Relaxed structures: MgAg2SiTeSe3

The Si and Ag atoms of MgAg2SiTeSe3 were arranged in different patterns on the sites that they share. All patterns used one cell of 16 atoms with 6 of these sites, and the atoms and the lattice relaxed.

MgAg2SiTeSe3 (Cm), Cm order with 67% unlike pairs, relaxed in r2SCAN (VASP):
{"group": "Cm", "cell": {"a": 8.421, "b": 8.249, "c": 7.389, "beta": 124.14}, "sites": [["Ag", "4b", 0.015, 0.2678, 0.022], ["Mg", "2a", 0.0076, 0, 0.4966], ["Se", "2a", 0.3803, 0, 0.7218], ["Se", "4b", 0.3908, 0.2247, 0.2803], ["Si", "2a", 0.4934, 0, 0.5037], ["Te", "2a", 0.3543, 0.5, 0.7518]]}

MgAg2SiTeSe3 (Cm), Cm order with 67% unlike pairs, relaxed in PBEsol (VASP):
{"group": "Cm", "cell": {"a": 8.431, "b": 8.277, "c": 7.243, "beta": 124.81}, "sites": [["Ag", "4b", 0.4837, 0.2341, 0.9773], ["Mg", "2a", 0.4933, 0.5, 0.5055], ["Se", "2a", 0.1169, 0.5, 0.2698], ["Se", "4b", 0.1123, 0.2753, 0.7261], ["Si", "2a", 0.0069, 0.5, 0.4957], ["Te", "2a", 0.1436, 0, 0.2437]]}

MgAg2SiTeSe3 (P1), relaxed in r2SCAN (VASP):
16
Lattice="0.0591 -4.3656 5.7527 0.0208 4.2594 5.6785 -8.6012 0.0383 -0.0102" pbc="T T T"
Se -4.32 -0.159 1.193
Te -8.576 0.253 1.356
Ag -2.284 -0.095 2.863
Mg -6.271 -0.044 2.864
Se -1.826 -2.244 4.332
Se -6.65 -2.142 4.313
Se -6.145 2.088 4.289
Se -2.369 2.151 4.281
Ag -4.241 -2.177 5.614
Si -8.536 -2.087 5.618
Ag -8.561 2.155 5.572
Si -4.255 2.206 5.586
Se 0.021 -0.231 6.913
Te -4.235 0.18 7.077
Ag -6.544 -0.129 8.573
Mg -1.93 -0.116 8.585

MgAg2SiTeSe3 (P1), relaxed in PBEsol (VASP):
16
Lattice="0.0241 -4.2994 5.7868 0.0223 4.207 5.7213 -8.4319 0.0022 0.0135" pbc="T T T"
Se -4.211 -0.116 1.184
Te -8.419 0.207 1.415
Mg -6.108 -0.088 2.918
Ag -2.261 -0.134 2.879
Se -6.518 -2.195 4.348
Se -6.079 2.047 4.347
Se -2.303 2.057 4.308
Se -1.862 -2.208 4.373
Ag -4.204 -2.108 5.647
Ag 0.011 2.144 5.608
Si -4.178 2.17 5.649
Si -8.393 -2.082 5.688
Se 0.028 -0.163 6.931
Te -4.18 0.16 7.162
Ag -6.454 -0.179 8.639
Mg -1.869 -0.135 8.665

MgAg2SiTeSe3 (Cc), relaxed in PBEsol (VASP):
{"group": "Cc", "cell": {"a": 11.367, "b": 8.369, "c": 8.808, "beta": 90.0}, "sites": [["Ag", "4a", 0.2327, 0.0099, 0.0003], ["Ag", "4a", 0.4932, 0.2548, 0.7615], ["Mg", "4a", 0.0021, 0.2345, 0.731], ["Se", "4a", 0.1288, 0.0055, 0.2505], ["Se", "4a", 0.1373, 0.4987, 0.7496], ["Se", "4a", 0.3593, 0.2695, 0.9999], ["Si", "4a", 0.239, 0.4937, 0.0001], ["Te", "4a", 0.3684, 0.2583, 0.4991]]}

MgAg2SiTeSe3 (Cm), Cm order with 50% unlike pairs, relaxed in r2SCAN (VASP):
{"group": "Cm", "cell": {"a": 12.111, "b": 8.383, "c": 8.498, "beta": 90.22}, "sites": [["Ag", "2a", 0.2428, 0, 0.2777], ["Ag", "2a", 0.2502, 0.5, 0.7437], ["Ag", "4b", 0.0042, 0.2627, 0.0028], ["Mg", "2a", 0.2475, 0, 0.7234], ["Mg", "2a", 0.2535, 0.5, 0.24], ["Se", "2a", 0.0857, 0, 0.5044], ["Se", "2a", 0.1383, 0.5, 0.9996], ["Se", "4b", 0.3763, 0.2507, 0.2736], ["Se", "4b", 0.3774, 0.2449, 0.7252], ["Si", "4b", 0.4762, 0.2567, 0.4997], ["Te", "2a", 0.1004, 0.5, 0.4951], ["Te", "2a", 0.135, 0, 0.9975]]}

MgAg2SiTeSe3 (Cm), Cm order with 50% unlike pairs, relaxed in PBEsol (VASP):
{"group": "Cm", "cell": {"a": 12.144, "b": 8.317, "c": 8.29, "beta": 90.01}, "sites": [["Ag", "2a", 0.2441, 0, 0.7134], ["Ag", "2a", 0.2522, 0.5, 0.2638], ["Ag", "4b", 0.0041, 0.2612, 0.9964], ["Mg", "2a", 0.2486, 0, 0.2771], ["Mg", "2a", 0.2541, 0.5, 0.766], ["Se", "2a", 0.0853, 0, 0.4958], ["Se", "2a", 0.1351, 0.5, 0.0084], ["Se", "4b", 0.3754, 0.2467, 0.7319], ["Se", "4b", 0.3775, 0.2476, 0.2663], ["Si", "4b", 0.4765, 0.2563, 0.4997], ["Te", "2a", 0.1004, 0.5, 0.5064], ["Te", "2a", 0.1347, 0, 0.9962]]}
